Relaxed structures: BaPt2Cu2Au

Superlattices of BaPt2Cu2Au and BaPt2Ag2Au were built with (010) interfaces. Each has n planes of Cu and then n of Ag, and n was varied. Indices refer to the conventional cell of the ordered crystal (Cccm). On the hexagonal axes of the simpler crystal in which Cu and Au aren't told apart, (010) is of the type {10-10}. Each stands free: its atoms and lattice relaxed, so the two kinds of layer share one in-plane lattice. The two pure crystals are given unstrained, in the same structure.

BaPt2Cu2Au (Cccm), relaxed in r2SCAN+rVV10:
{"group": "Cccm", "cell": {"a": 5.612, "b": 9.404, "c": 8.465}, "sites": [["Au", "4f", 0.25, 0.25, 0.5], ["Ba", "4a", 0, 0, 0.25], ["Cu", "4d", 0, 0.5, 0], ["Cu", "4e", 0.25, 0.25, 0], ["Pt", "8h", 0, 0.3437, 0.25]]}

BaPt2CuAgAu (Cccm), 1 + 1 superlattice, relaxed in PBEsol:
{"group": "Cccm", "cell": {"a": 5.388, "b": 9.865, "c": 8.763}, "sites": [["Ag", "4d", 0, 0.5, 0], ["Au", "4f", 0.25, 0.25, 0.5], ["Ba", "4a", 0, 0, 0.25], ["Cu", "4e", 0.25, 0.25, 0], ["Pt", "8h", 0, 0.3192, 0.25]]}

BaPt2CuAgAu (Cccm), 1 + 1 superlattice, relaxed in r2SCAN+rVV10:
{"group": "Cccm", "cell": {"a": 5.418, "b": 9.946, "c": 8.773}, "sites": [["Ag", "4d", 0, 0.5, 0], ["Au", "4f", 0.25, 0.25, 0.5], ["Ba", "4a", 0, 0, 0.25], ["Cu", "4e", 0.25, 0.25, 0], ["Pt", "8h", 0, 0.3186, 0.25]]}

BaPt2CuAgAu (Cccm), 1 + 1 superlattice, relaxed in HSE06:
{"group": "Cccm", "cell": {"a": 5.468, "b": 10.01, "c": 8.871}, "sites": [["Ag", "4d", 0, 0.5, 0], ["Au", "4f", 0.25, 0.25, 0.5], ["Ba", "4a", 0, 0, 0.25], ["Cu", "4e", 0.25, 0.25, 0], ["Pt", "8h", 0, 0.3181, 0.25]]}

BaPt2CuAgAu (Pma2), 2 + 2 superlattice, relaxed in PBEsol:
{"group": "Pma2", "cell": {"a": 8.671, "b": 5.601, "c": 9.549}, "sites": [["Ag", "2c", 0.25, 0.4882, 0.0069], ["Ag", "2c", 0.25, 0.7527, 0.7439], ["Au", "2c", 0.25, 0.2474, 0.7426], ["Au", "2c", 0.25, 0.7541, 0.257], ["Ba", "2a", 0, 0, 0.999], ["Ba", "2b", 0, 0.5, 0.5022], ["Cu", "2c", 0.25, 0.0114, 0.4929], ["Cu", "2c", 0.25, 0.2477, 0.2576], ["Pt", "2a", 0, 0, 0.3395], ["Pt", "2a", 0, 0, 0.6419], ["Pt", "2b", 0, 0.5, 0.182], ["Pt", "2b", 0, 0.5, 0.8344]]}

BaPt2CuAgAu (Pma2), 2 + 2 superlattice, relaxed in r2SCAN+rVV10:
{"group": "Pma2", "cell": {"a": 8.669, "b": 5.646, "c": 9.615}, "sites": [["Ag", "2c", 0.25, 0.4874, 0.0074], ["Ag", "2c", 0.25, 0.7532, 0.7441], ["Au", "2c", 0.25, 0.2467, 0.7429], ["Au", "2c", 0.25, 0.7551, 0.2566], ["Ba", "2a", 0, 0, 0.999], ["Ba", "2b", 0, 0.5, 0.5023], ["Cu", "2c", 0.25, 0.0121, 0.4924], ["Cu", "2c", 0.25, 0.247, 0.2577], ["Pt", "2a", 0, 0, 0.3396], ["Pt", "2a", 0, 0, 0.6408], ["Pt", "2b", 0, 0.5, 0.183], ["Pt", "2b", 0, 0.5, 0.8343]]}

BaPt2CuAgAu (Pma2), 2 + 2 superlattice, relaxed in HSE06:
{"group": "Pma2", "cell": {"a": 8.787, "b": 5.671, "c": 9.692}, "sites": [["Ag", "2c", 0.25, 0.4904, 0.0065], ["Ag", "2c", 0.25, 0.753, 0.7441], ["Au", "2c", 0.25, 0.2472, 0.7429], ["Au", "2c", 0.25, 0.7544, 0.2568], ["Ba", "2a", 0, 0, 0.9996], ["Ba", "2b", 0, 0.5, 0.5015], ["Cu", "2c", 0.25, 0.009, 0.4934], ["Cu", "2c", 0.25, 0.2471, 0.2571], ["Pt", "2a", 0, 0, 0.3386], ["Pt", "2a", 0, 0, 0.6442], ["Pt", "2b", 0, 0.5, 0.1827], ["Pt", "2b", 0, 0.5, 0.8324]]}

BaPt2Ag2Au (Cccm), relaxed in PBEsol:
{"group": "Cccm", "cell": {"a": 5.63, "b": 9.757, "c": 8.875}, "sites": [["Ag", "4d", 0, 0.5, 0], ["Ag", "4e", 0.25, 0.25, 0], ["Au", "4f", 0.25, 0.25, 0.5], ["Ba", "4a", 0, 0, 0.25], ["Pt", "8h", 0, 0.3307, 0.25]]}

BaPt2Ag2Au (Cccm), relaxed in r2SCAN+rVV10:
{"group": "Cccm", "cell": {"a": 5.673, "b": 9.821, "c": 8.886}, "sites": [["Ag", "4d", 0, 0.5, 0], ["Ag", "4e", 0.25, 0.25, 0], ["Au", "4f", 0.25, 0.25, 0.5], ["Ba", "4a", 0, 0, 0.25], ["Pt", "8h", 0, 0.3306, 0.25]]}

BaPt2Ag2Au (Cccm), relaxed in HSE06:
{"group": "Cccm", "cell": {"a": 5.706, "b": 9.914, "c": 8.983}, "sites": [["Ag", "4d", 0, 0.5, 0], ["Ag", "4e", 0.25, 0.25, 0], ["Au", "4f", 0.25, 0.25, 0.5], ["Ba", "4a", 0, 0, 0.25], ["Pt", "8h", 0, 0.3287, 0.25]]}
